Relaxed structures: PdSb2

A uniaxial stress strained PdSb2 along [010]. Positive strain is tensile. The atoms and the rest of the lattice relaxed, so that the only stress is the imposed one.

PdSb2 (Pnnm), relaxed in vdW-DF3-opt2 (Quantum ESPRESSO):
{"group": "Pnnm", "cell": {"a": 5.364, "b": 6.617, "c": 4.071}, "sites": [["Pd", "2a", 0, 0, 0], ["Sb", "4g", 0.2117, 0.3646, 0]]}

PdSb2 (Pnnm), relaxed in optB86b-vdW (VASP):
{"group": "Pnnm", "cell": {"a": 5.354, "b": 6.61, "c": 4.067}, "sites": [["Pd", "2a", 0, 0, 0], ["Sb", "4g", 0.2124, 0.364, 0]]}

PdSb2 (Pnnm), relaxed in SCAN (VASP):
{"group": "Pnnm", "cell": {"a": 5.32, "b": 6.53, "c": 4.049}, "sites": [["Pd", "2a", 0, 0, 0], ["Sb", "4g", 0.2132, 0.3645, 0]]}

PdSb2 (Pnnm), relaxed in WC (SIESTA):
{"group": "Pnnm", "cell": {"a": 5.406, "b": 6.597, "c": 4.022}, "sites": [["Pd", "2a", 0, 0, 0], ["Sb", "4g", 0.2101, 0.365, 0]]}

PdSb2 (Pnnm), -2.4% uniaxial strain along [010], relaxed in r2SCAN (our DFT code):
{"group": "Pnnm", "cell": {"a": 5.443, "b": 6.423, "c": 4.067}, "sites": [["Pd", "2a", 0, 0, 0], ["Sb", "4g", 0.2125, 0.3689, 0]]}

PdSb2 (Pnnm), -2.4% uniaxial strain along [010], relaxed in PBEsol (our DFT code):
{"group": "Pnnm", "cell": {"a": 5.372, "b": 6.388, "c": 4.049}, "sites": [["Pd", "2a", 0, 0, 0], ["Sb", "4g", 0.2145, 0.3674, 0]]}

PdSb2 (Pnnm), -2.4% uniaxial strain along [010], relaxed in vdW-DF3-opt2 (Quantum ESPRESSO):
{"group": "Pnnm", "cell": {"a": 5.449, "b": 6.458, "c": 4.069}, "sites": [["Pd", "2a", 0, 0, 0], ["Sb", "4g", 0.213, 0.3676, 0]]}

PdSb2 (Pnnm), -2.4% uniaxial strain along [010], relaxed in optB86b-vdW (VASP):
{"group": "Pnnm", "cell": {"a": 5.442, "b": 6.451, "c": 4.064}, "sites": [["Pd", "2a", 0, 0, 0], ["Sb", "4g", 0.2135, 0.3671, 0]]}

PdSb2 (Pnnm), -2.4% uniaxial strain along [010], relaxed in SCAN (VASP):
{"group": "Pnnm", "cell": {"a": 5.411, "b": 6.373, "c": 4.042}, "sites": [["Pd", "2a", 0, 0, 0], ["Sb", "4g", 0.2141, 0.3673, 0]]}

PdSb2 (Pnnm), -2.4% uniaxial strain along [010], relaxed in HSE06 (our DFT code):
{"group": "Pnnm", "cell": {"a": 5.33, "b": 6.366, "c": 4.111}, "sites": [["Pd", "2a", 0, 0, 0], ["Sb", "4g", 0.2164, 0.3692, 0]]}

PdSb2 (Pnnm), -2.4% uniaxial strain along [010], relaxed in WC (SIESTA):
{"group": "Pnnm", "cell": {"a": 5.485, "b": 6.439, "c": 4.029}, "sites": [["Pd", "2a", 0, 0, 0], ["Sb", "4g", 0.2118, 0.3682, 0]]}

PdSb2 (Pnnm), -1.2% uniaxial strain along [010], relaxed in r2SCAN (our DFT code):
{"group": "Pnnm", "cell": {"a": 5.402, "b": 6.502, "c": 4.068}, "sites": [["Pd", "2a", 0, 0, 0], ["Sb", "4g", 0.2119, 0.3674, 0]]}

PdSb2 (Pnnm), -1.2% uniaxial strain along [010], relaxed in PBEsol (our DFT code):
{"group": "Pnnm", "cell": {"a": 5.322, "b": 6.467, "c": 4.055}, "sites": [["Pd", "2a", 0, 0, 0], ["Sb", "4g", 0.2142, 0.3658, 0]]}

PdSb2 (Pnnm), -1.2% uniaxial strain along [010], relaxed in vdW-DF3-opt2 (Quantum ESPRESSO):
{"group": "Pnnm", "cell": {"a": 5.407, "b": 6.538, "c": 4.069}, "sites": [["Pd", "2a", 0, 0, 0], ["Sb", "4g", 0.2123, 0.3661, 0]]}

PdSb2 (Pnnm), -1.2% uniaxial strain along [010], relaxed in optB86b-vdW (VASP):
{"group": "Pnnm", "cell": {"a": 5.397, "b": 6.53, "c": 4.065}, "sites": [["Pd", "2a", 0, 0, 0], ["Sb", "4g", 0.2129, 0.3655, 0]]}

PdSb2 (Pnnm), -1.2% uniaxial strain along [010], relaxed in SCAN (VASP):
{"group": "Pnnm", "cell": {"a": 5.368, "b": 6.451, "c": 4.043}, "sites": [["Pd", "2a", 0, 0, 0], ["Sb", "4g", 0.2136, 0.3658, 0]]}

PdSb2 (Pnnm), -1.2% uniaxial strain along [010], relaxed in HSE06 (our DFT code):
{"group": "Pnnm", "cell": {"a": 5.293, "b": 6.444, "c": 4.111}, "sites": [["Pd", "2a", 0, 0, 0], ["Sb", "4g", 0.2157, 0.3678, 0]]}

PdSb2 (Pnnm), -1.2% uniaxial strain along [010], relaxed in WC (SIESTA):
{"group": "Pnnm", "cell": {"a": 5.445, "b": 6.518, "c": 4.025}, "sites": [["Pd", "2a", 0, 0, 0], ["Sb", "4g", 0.2109, 0.3665, 0]]}

PdSb2 (Pnnm), +1.2% uniaxial strain along [010], relaxed in r2SCAN (our DFT code):
{"group": "Pnnm", "cell": {"a": 5.313, "b": 6.66, "c": 4.079}, "sites": [["Pd", "2a", 0, 0, 0], ["Sb", "4g", 0.2113, 0.3649, 0]]}

PdSb2 (Pnnm), +1.2% uniaxial strain along [010], relaxed in PBEsol (our DFT code):
{"group": "Pnnm", "cell": {"a": 5.238, "b": 6.624, "c": 4.058}, "sites": [["Pd", "2a", 0, 0, 0], ["Sb", "4g", 0.2131, 0.363, 0]]}

PdSb2 (Pnnm), +1.2% uniaxial strain along [010], relaxed in vdW-DF3-opt2 (Quantum ESPRESSO):
{"group": "Pnnm", "cell": {"a": 5.328, "b": 6.696, "c": 4.069}, "sites": [["Pd", "2a", 0, 0, 0], ["Sb", "4g", 0.211, 0.3634, 0]]}

PdSb2 (Pnnm), +1.2% uniaxial strain along [010], relaxed in optB86b-vdW (VASP):
{"group": "Pnnm", "cell": {"a": 5.316, "b": 6.689, "c": 4.066}, "sites": [["Pd", "2a", 0, 0, 0], ["Sb", "4g", 0.2117, 0.3628, 0]]}

PdSb2 (Pnnm), +1.2% uniaxial strain along [010], relaxed in SCAN (VASP):
{"group": "Pnnm", "cell": {"a": 5.279, "b": 6.608, "c": 4.052}, "sites": [["Pd", "2a", 0, 0, 0], ["Sb", "4g", 0.2129, 0.3632, 0]]}

PdSb2 (Pnnm), +1.2% uniaxial strain along [010], relaxed in HSE06 (our DFT code):
{"group": "Pnnm", "cell": {"a": 5.225, "b": 6.601, "c": 4.111}, "sites": [["Pd", "2a", 0, 0, 0], ["Sb", "4g", 0.2143, 0.3653, 0]]}

PdSb2 (Pnnm), +1.2% uniaxial strain along [010], relaxed in WC (SIESTA):
{"group": "Pnnm", "cell": {"a": 5.368, "b": 6.676, "c": 4.019}, "sites": [["Pd", "2a", 0, 0, 0], ["Sb", "4g", 0.2092, 0.3635, 0]]}

PdSb2 (Pnnm), +2.4% uniaxial strain along [010], relaxed in r2SCAN (our DFT code):
{"group": "Pnnm", "cell": {"a": 5.278, "b": 6.739, "c": 4.079}, "sites": [["Pd", "2a", 0, 0, 0], ["Sb", "4g", 0.2107, 0.3639, 0]]}

PdSb2 (Pnnm), +2.4% uniaxial strain along [010], relaxed in PBEsol (our DFT code):
{"group": "Pnnm", "cell": {"a": 5.203, "b": 6.703, "c": 4.055}, "sites": [["Pd", "2a", 0, 0, 0], ["Sb", "4g", 0.2124, 0.3618, 0]]}

PdSb2 (Pnnm), +2.4% uniaxial strain along [010], relaxed in vdW-DF3-opt2 (Quantum ESPRESSO):
{"group": "Pnnm", "cell": {"a": 5.296, "b": 6.776, "c": 4.065}, "sites": [["Pd", "2a", 0, 0, 0], ["Sb", "4g", 0.2103, 0.3622, 0]]}

PdSb2 (Pnnm), +2.4% uniaxial strain along [010], relaxed in optB86b-vdW (VASP):
{"group": "Pnnm", "cell": {"a": 5.281, "b": 6.768, "c": 4.064}, "sites": [["Pd", "2a", 0, 0, 0], ["Sb", "4g", 0.211, 0.3616, 0]]}

PdSb2 (Pnnm), +2.4% uniaxial strain along [010], relaxed in SCAN (VASP):
{"group": "Pnnm", "cell": {"a": 5.242, "b": 6.686, "c": 4.053}, "sites": [["Pd", "2a", 0, 0, 0], ["Sb", "4g", 0.2124, 0.3622, 0]]}

PdSb2 (Pnnm), +2.4% uniaxial strain along [010], relaxed in HSE06 (our DFT code):
{"group": "Pnnm", "cell": {"a": 5.206, "b": 6.679, "c": 4.101}, "sites": [["Pd", "2a", 0, 0, 0], ["Sb", "4g", 0.2132, 0.3641, 0]]}

PdSb2 (Pnnm), +2.4% uniaxial strain along [010], relaxed in WC (SIESTA):
{"group": "Pnnm", "cell": {"a": 5.331, "b": 6.755, "c": 4.015}, "sites": [["Pd", "2a", 0, 0, 0], ["Sb", "4g", 0.2083, 0.3622, 0]]}

PdSb2 (Pnnm), +2.4% uniaxial strain along [010], other dimensions held, relaxed in r2SCAN (our DFT code):
{"group": "Pnnm", "cell": {"a": 5.357, "b": 6.739, "c": 4.073}, "sites": [["Pd", "2a", 0, 0, 0], ["Sb", "4g", 0.2099, 0.3647, 0]]}

PdSb2 (Pnnm), +2.4% uniaxial strain along [010], other dimensions held, relaxed in PBEsol (our DFT code):
{"group": "Pnnm", "cell": {"a": 5.276, "b": 6.703, "c": 4.058}, "sites": [["Pd", "2a", 0, 0, 0], ["Sb", "4g", 0.212, 0.3627, 0]]}

PdSb2 (Pnnm), +2.4% uniaxial strain along [010], other dimensions held, relaxed in vdW-DF3-opt2 (Quantum ESPRESSO):
{"group": "Pnnm", "cell": {"a": 5.365, "b": 6.776, "c": 4.07}, "sites": [["Pd", "2a", 0, 0, 0], ["Sb", "4g", 0.21, 0.3632, 0]]}

PdSb2 (Pnnm), +2.4% uniaxial strain along [010], other dimensions held, relaxed in optB86b-vdW (VASP):
{"group": "Pnnm", "cell": {"a": 5.355, "b": 6.768, "c": 4.066}, "sites": [["Pd", "2a", 0, 0, 0], ["Sb", "4g", 0.2106, 0.3626, 0]]}

PdSb2 (Pnnm), +2.4% uniaxial strain along [010], other dimensions held, relaxed in SCAN (VASP):
{"group": "Pnnm", "cell": {"a": 5.322, "b": 6.686, "c": 4.047}, "sites": [["Pd", "2a", 0, 0, 0], ["Sb", "4g", 0.2116, 0.363, 0]]}

PdSb2 (Pnnm), +2.4% uniaxial strain along [010], other dimensions held, relaxed in HSE06 (our DFT code):
{"group": "Pnnm", "cell": {"a": 5.253, "b": 6.679, "c": 4.115}, "sites": [["Pd", "2a", 0, 0, 0], ["Sb", "4g", 0.213, 0.3649, 0]]}

PdSb2 (Pnnm), +2.4% uniaxial strain along [010], other dimensions held, relaxed in WC (SIESTA):
{"group": "Pnnm", "cell": {"a": 5.406, "b": 6.755, "c": 4.022}, "sites": [["Pd", "2a", 0, 0, 0], ["Sb", "4g", 0.2082, 0.3632, 0]]}
